Relaxed structures: Mn3O4

In Mn3O4, every Mn atom was replaced by Fe or Co. Each began in the structure of Mn3O4, and the atoms and the lattice relaxed within its symmetry.

Fe3O4 (I41md), spin-polarized, relaxed in PBEsol (VASP):
{"group": "I4_1md", "cell": {"a": 5.822, "c": 8.503}, "sites": [["Fe", "4a", 0, 0, 0.7459], ["Fe", "8b", 0, 0.2679, 0.3902], ["O", "8b", 0, 0.2445, 0.1231], ["O", "8b", 0, 0.2684, 0.6137]]}
